Tetragonal BaZnGa2Al from first principles

The starting structure is a calculated one from the Alexandria database (agm005021793).

How was it computed?
The DFT code relaxed the cell in r2SCAN, with the DFT code's soft PAW datasets, plane waves to 500 eV, Gaussian smearing of 0.1 eV. A copy was also relaxed with PBEsol.

Computing times, on virtual CPUs of a shared AMD EPYC server
Method | k-points | One run
r2SCAN | 9×9×9 | 56 s on 1 CPU
PBEsol | 9×9×9 | 38 s on 1 CPU
r2SCAN+rVV10 | 9×9×9 | 38 s on 1 CPU
HSE06 | 7×7×7 | 52 s on 4 CPUs
One run is the wall time to compute the 5-atom cell from scratch, at fixed geometry with those k-points, plus any analysis of its bands, orbitals and charges, which differs between methods.

The plasma energy is the unscreened one, from the bands' slopes on the Fermi surface, which was sampled on a fine grid of its own, and not on the k-mesh. It is not the plasmon's energy, which is shifted by transitions between bands. Among metals that have been measured, Drude fits to optical data mostly come within 10% of such values for simple and noble metals. They are up to about 40% lower for transition metals and their compounds, and lower still for strongly correlated ones. The mean over directions is a root mean square. The resistivity is only the part that phonons cause in a perfect, ordered crystal, by the Boltzmann equation with harmonic phonons and no thermal expansion. In tests, half of 74 compounds measured 1.1 to 2 times r2SCAN's value, or 1.2 to 2.1 times PBEsol's, in part from their defects. A quarter measured more, carbides often several times as much, and a few about a third less than was computed. The mean over directions is the inverse of the mean conductivity, and is near a polycrystal's value.

Where are the atoms?
The crystal is tetragonal (I-4m2). Its primitive cell in POSCAR format:
BaZnGa2Al
1.0
0 -4.448 0
-4.448 0 0
2.224 -2.224 -5.5849
Al Zn Ga Ba
1 1 2 1
Direct
0.75 0.75 0.5
0.25 0.25 0.5
0.38 0.62 0.24
0.62 0.38 0.76
0 0 0

What does the calculation predict?
Formation energy (eV/atom): r2SCAN gives −0.426, PBEsol gives −0.395
Volume per atom (Å³): r2SCAN gives 22.10, PBEsol gives 21.41
Resistivity from phonons at 300 K (mean over directions), in μΩ cm: r2SCAN gives 27.0, PBEsol gives 22.1
Drude plasma energy (mean over directions), in eV: r2SCAN gives 4.63, PBEsol gives 4.66

It has no band gap in r2SCAN. It has none in HSE06 either.

What is known of its stability?
At 0 K, r2SCAN finds no imaginary vibration in a supercell of 135 atoms.